Relaxed structures: Cd3Ga2GeO8

One point defect at a time was put into Cd3Ga2GeO8: O vacancy (site 2 of 8); Cd vacancy (site 1 of 3); Cd vacancy (site 2 of 3). The perfect cell has 28 atoms. Its lattice was held, and the atoms relaxed.

Cd3Ga2GeO8 (Cm), relaxed in r2SCAN:
{"group": "Cm", "cell": {"a": 18.074, "b": 3.218, "c": 5.887, "beta": 98.42}, "sites": [["Cd", "2a", 0.1591, 0, 0.3633], ["Cd", "2a", 0.1662, 0.5, 0.8653], ["Cd", "2a", 0.4826, 0, 0.5002], ["Ga", "2a", 0.3236, 0, 0.1034], ["Ga", "2a", 0.3271, 0.5, 0.6155], ["Ge", "2a", 0.4896, 0.5, 0.0071], ["O", "2a", 0.04, 0, 0.3073], ["O", "2a", 0.0485, 0.5, 0.9123], ["O", "2a", 0.217, 0, 0.0771], ["O", "2a", 0.2187, 0.5, 0.5592], ["O", "2a", 0.3195, 0.5, 0.935], ["O", "2a", 0.3382, 0, 0.4392], ["O", "2a", 0.4334, 0, 0.1025], ["O", "2a", 0.4378, 0.5, 0.7127]]}

Cd3Ga2GeO8 (Cm), relaxed in PBEsol:
{"group": "Cm", "cell": {"a": 18.045, "b": 3.224, "c": 5.887, "beta": 98.15}, "sites": [["Cd", "2a", 0.1591, 0, 0.3667], ["Cd", "2a", 0.1661, 0.5, 0.8684], ["Cd", "2a", 0.4829, 0, 0.4986], ["Ga", "2a", 0.3234, 0, 0.1039], ["Ga", "2a", 0.3269, 0.5, 0.6152], ["Ge", "2a", 0.4899, 0.5, 0.0053], ["O", "2a", 0.0403, 0, 0.3074], ["O", "2a", 0.0483, 0.5, 0.9087], ["O", "2a", 0.2164, 0, 0.0785], ["O", "2a", 0.218, 0.5, 0.561], ["O", "2a", 0.3194, 0.5, 0.9354], ["O", "2a", 0.338, 0, 0.4394], ["O", "2a", 0.4334, 0, 0.1024], ["O", "2a", 0.4379, 0.5, 0.7091]]}

A neutral O vacancy (site 2 of 8) in Cd3Ga2GeO8 (Cm), 28-atom cell, relaxed in r2SCAN:
27
Lattice="0 6.4358 0 0.7639 3.2179 -5.8374 -9.0357 -1.609 0.1522" pbc="T T T"
O -0.232 7.85 -5.522
O -4.973 4.877 -5.272
O -0.347 5.141 -5.324
O -5.231 8.071 -5.212
Cd -2.477 4.927 -4.984
Cd -2.297 8.041 -4.998
O -7.352 4.852 -4.026
Ga -5.458 4.835 -3.456
Ga -5.125 1.614 -3.347
O -3.301 1.605 -3.119
O -3.553 4.845 -3.102
Cd -8.404 3.152 -3.014
Cd -8.293 6.384 -2.761
O -5.844 3.143 -2.522
O -5.786 6.509 -2.487
O -0.423 3.183 -2.005
Cd -2.518 3.297 -1.967
Cd -2.515 6.384 -1.939
O -0.413 6.365 -1.797
O -7.695 0.2 -0.554
O -7.74 3.096 -0.528
Ga -5.846 3.235 -0.466
Ga -5.818 0.052 -0.422
O -3.98 3.331 -0.44
O -3.919 -0.005 -0.336
Ge -8.87 1.516 0.032
Ge -8.857 4.516 0.121

A neutral O vacancy (site 2 of 8) in Cd3Ga2GeO8 (Cm), 28-atom cell, relaxed in PBEsol:
27
Lattice="0 6.4487 0 0.7495 3.2243 -5.8388 -9.0217 -1.6122 0.1318" pbc="T T T"
O -0.2 7.906 -5.375
O -4.986 4.873 -5.311
O -0.316 5.084 -5.276
O -5.244 8.076 -5.243
Cd -2.298 8.046 -5.053
Cd -2.461 4.926 -5.033
O -7.343 4.85 -4.013
Ga -5.457 4.841 -3.48
Ga -5.126 1.609 -3.373
O -3.294 1.597 -3.163
O -3.549 4.86 -3.153
Cd -8.392 3.174 -2.962
Cd -8.328 6.416 -2.8
O -5.837 3.143 -2.541
O -5.799 6.522 -2.503
O -0.446 3.204 -1.952
Cd -2.535 3.3 -2.04
Cd -2.528 6.388 -1.982
O -0.44 6.395 -1.793
O -7.717 0.147 -0.553
Ga -5.814 0.039 -0.456
O -7.737 3.119 -0.546
Ga -5.835 3.232 -0.495
O -3.958 3.32 -0.474
O -3.909 -0.013 -0.364
Ge -8.859 1.545 0.051
Ge -8.826 4.64 0.111

A neutral Cd vacancy (site 2 of 3) in Cd3Ga2GeO8 (Cm), 28-atom cell, spin-polarized, relaxed in r2SCAN:
27
Lattice="0 6.4358 0 0.7639 3.2179 -5.8374 -9.0357 -1.609 0.1522" pbc="T T T"
Ge 0.689 6.783 -5.689
O -5.111 4.854 -5.516
O -0.066 4.991 -5.314
O -4.938 8.045 -5.219
O -0.441 7.945 -4.906
Cd -2.561 8.26 -4.641
O -7.413 1.756 -3.953
O -7.381 4.878 -3.994
Ga -5.5 4.809 -3.58
O -3.659 4.242 -3.487
Ga -5.49 1.688 -3.375
O -3.636 1.941 -2.828
Cd -8.486 0.135 -2.71
Cd -8.362 3.355 -2.613
O -5.628 6.426 -2.57
O -5.957 3.3 -2.32
Cd -2.487 4.852 -1.762
O -0.657 3.382 -1.611
O -0.823 6.526 -1.541
Cd -2.498 1.637 -0.957
O -7.554 -0.261 -0.729
O -3.741 -0.142 -0.568
Ga -5.629 -0.025 -0.588
Ga -5.544 3.269 -0.466
O -3.654 3.386 -0.369
O -7.97 3.391 -0.293
Ge -8.717 -1.339 0.117

A neutral Cd vacancy (site 2 of 3) in Cd3Ga2GeO8 (Cm), 28-atom cell, spin-polarized, relaxed in PBEsol:
27
Lattice="0 6.4487 0 0.7495 3.2243 -5.8388 -9.0217 -1.6122 0.1318" pbc="T T T"
Ge 0.682 6.788 -5.689
O -5.121 4.858 -5.525
O -0.095 5.009 -5.306
O -4.946 8.068 -5.245
O -0.425 8.007 -4.91
Cd -2.561 8.262 -4.683
O -7.421 1.758 -3.956
O -7.383 4.889 -3.989
Ga -5.477 4.811 -3.582
O -3.658 4.22 -3.485
Ga -5.492 1.7 -3.396
O -3.621 1.975 -2.865
Cd -8.482 0.131 -2.721
Cd -8.357 3.361 -2.624
O -5.614 6.446 -2.586
O -5.969 3.296 -2.332
Cd -2.503 4.847 -1.785
O -0.665 3.394 -1.618
O -0.84 6.531 -1.541
Cd -2.5 1.642 -0.961
O -7.562 -0.247 -0.741
O -3.725 -0.136 -0.592
Ga -5.623 -0.023 -0.605
Ga -5.532 3.271 -0.48
O -3.641 3.388 -0.374
O -7.936 3.391 -0.318
Ge -8.724 -1.357 0.109
